Relaxed structures: MnSbSe2I

One point defect at a time was put into MnSbSe2I: Mn vacancy (next to 4 I and 2 Se); Mn-on-Sb antisite. The perfect cell has 30 atoms. Its lattice was held, and the atoms relaxed.

MnSbSe2I (C2/m), spin-polarized, relaxed in r2SCAN (VASP):
{"group": "C2/m", "cell": {"a": 13.472, "b": 4.044, "c": 10.255, "beta": 91.73}, "sites": [["I", "4i", 0.1339, 0.5, 0.9255], ["Mn", "2a", 0, 0, 0], ["Mn", "2c", 0, 0, 0.5], ["Sb", "4i", 0.2038, 0.5, 0.3185], ["Se", "4i", 0.0729, 0, 0.2593], ["Se", "4i", 0.137, 0.5, 0.5544]]}

A neutral Mn vacancy (next to 4 I and 2 Se) in MnSbSe2I (C2/m), 30-atom cell, spin-polarized, relaxed in r2SCAN (VASP):
{"group": "C2/m", "cell": {"a": 13.472, "b": 12.132, "c": 10.255, "beta": 91.73}, "sites": [["I", "4i", 0.1304, 0.5, 0.9377], ["I", "8j", 0.1316, 0.1738, 0.923], ["Mn", "2c", 0, 0, 0.5], ["Mn", "4g", 0, 0.3259, 0], ["Mn", "4h", 0, 0.3338, 0.5], ["Sb", "4i", 0.2043, 0.5, 0.3185], ["Sb", "8j", 0.1983, 0.1636, 0.316], ["Se", "4i", 0.0654, 0, 0.265], ["Se", "4i", 0.1365, 0.5, 0.5544], ["Se", "8j", 0.0706, 0.3344, 0.2618], ["Se", "8j", 0.1357, 0.1673, 0.5551]]}

A neutral Mn vacancy (next to 4 I and 2 Se) in MnSbSe2I (C2/m), 30-atom cell, spin-polarized, relaxed in PBEsol (Quantum ESPRESSO):
{"group": "C2/m", "cell": {"a": 13.091, "b": 12.01, "c": 9.851, "beta": 91.6}, "sites": [["I", "4i", 0.135, 0.5, 0.9383], ["I", "8j", 0.1351, 0.17, 0.9237], ["Mn", "2c", 0, 0, 0.5], ["Mn", "4g", 0, 0.3249, 0], ["Mn", "4h", 0, 0.3332, 0.5], ["Sb", "4i", 0.21, 0.5, 0.3077], ["Sb", "8j", 0.2041, 0.1633, 0.306], ["Se", "4i", 0.0622, 0, 0.2617], ["Se", "4i", 0.135, 0.5, 0.5553], ["Se", "8j", 0.068, 0.3337, 0.2568], ["Se", "8j", 0.135, 0.167, 0.5565]]}

A neutral Mn-on-Sb antisite in MnSbSe2I (C2/m), 30-atom cell, spin-polarized, relaxed in r2SCAN (VASP):
30
Lattice="-6.7362 -6.0659 0.0055 -6.7362 6.0659 0.0055 0.3021 0 -10.2507" pbc="T T T"
Mn -6.383 -2.024 -10.133
Mn -6.383 2.024 -10.133
I -8.263 -4.034 -9.526
I -8.258 0 -9.547
I -8.263 4.034 -9.526
Se -12.326 0 -7.61
Se -5.419 -1.922 -7.548
Se -5.419 1.922 -7.548
Sb -10.593 -2.068 -7.031
Sb -10.593 2.068 -7.031
Mn -3.724 0 -6.648
Se -8.529 -4.135 -5.765
Se -8.529 4.135 -5.765
Se -8.315 0 -5.687
Mn 0.107 0 -5.177
Mn -6.514 -1.96 -5.135
Mn -6.514 1.96 -5.135
Se -4.813 -4.045 -4.61
Se -4.813 4.045 -4.61
Se -4.799 0 -4.357
Sb -2.722 -1.983 -3.331
Sb -9.246 0 -3.258
Sb -2.722 1.983 -3.331
Se -7.599 -2.068 -2.711
Se -0.943 0 -2.708
Se -7.599 2.068 -2.711
I -4.921 -4.047 -0.754
I -4.921 4.047 -0.754
I -4.904 0 -0.647
Mn -0.014 0 -0.005

A neutral Mn-on-Sb antisite in MnSbSe2I (C2/m), 30-atom cell, spin-polarized, relaxed in PBEsol (Quantum ESPRESSO):
30
Lattice="-6.5456 -6.0051 -0.0033 -6.5456 6.0051 -0.0033 0.2804 0 -9.8467" pbc="T T T"
Mn -6.23 -1.999 -9.796
Mn -6.23 1.999 -9.796
I -8.071 0 -9.172
I -8.062 -3.992 -9.138
I -8.062 3.992 -9.138
Se -11.972 0 -7.35
Se -5.268 -1.871 -7.298
Se -5.268 1.871 -7.298
Sb -10.188 -2.049 -6.825
Sb -10.188 2.049 -6.825
Mn -3.601 0 -6.445
Se -8.278 -4.093 -5.555
Se -8.278 4.093 -5.555
Se -8.125 0 -5.515
Mn -6.375 -1.983 -4.969
Mn 0.116 0 -4.955
Mn -6.375 1.983 -4.969
Se -4.662 -4.013 -4.392
Se -4.662 4.013 -4.392
Se -4.716 0 -4.211
Sb -2.723 -1.973 -3.102
Sb -9.121 0 -3.087
Sb -2.723 1.973 -3.102
Se -7.383 -2.046 -2.568
Se -0.886 0 -2.551
Se -7.383 2.046 -2.568
I -4.737 -4.006 -0.735
I -4.729 0 -0.663
I -4.737 4.006 -0.735
Mn -0.015 0 -0.015
